Computed properties of Cu2In2SnSb (P-4m2)

Cu2In2SnSb was built from Au2In2SnSb (P-4m2; itself made from AuIn2 by substitution) by replacing Au by Cu.

Method
PBEsol: plane-wave DFT (VASP), gave the structure
MACE-MPA-0: machine-learned potential, relaxed for itself

Computing times, on virtual CPUs of a shared server
Method | k-points | One run
PBEsol (VASP) | 8×8×6 | 4.1 min on 2 CPUs
MACE-MPA-0 | n/a | under 1 s on 1 CPU
One run is the wall time to compute the 6-atom cell from scratch, at fixed geometry with those k-points, plus any analysis of its bands, orbitals and charges, which differs between methods.

The density of states is a broadened average over interpolated bands, and can be 20% or more from the value at the Fermi level itself.

Structure
The crystal is tetragonal (P-4m2). Its primitive cell in extended XYZ format, in Å:
6
Lattice="4.508 0 0 0 4.508 0 0 0 6.3251" pbc="T T T"
In 2.254 2.254 3.163
In 0 0 3.163
Sn 2.254 2.254 0
Sb 0 0 0
Cu 2.254 0 4.755
Cu 0 2.254 1.57

Properties
Property | Method and value
Formation energy (eV/atom) | PBEsol gives 0.001, MACE-MPA-0 gives 0.020
Volume per atom (Å³) | PBEsol gives 21.42, MACE-MPA-0 gives 22.90
Bulk modulus (GPa) | MACE-MPA-0 gives 55
Density of states at E_F (states/eV per atom) | PBEsol gives 0.33

It has no band gap in PBEsol.

Stability
At 0 K, MACE-MPA-0 finds no imaginary vibration in a supercell of 48 atoms.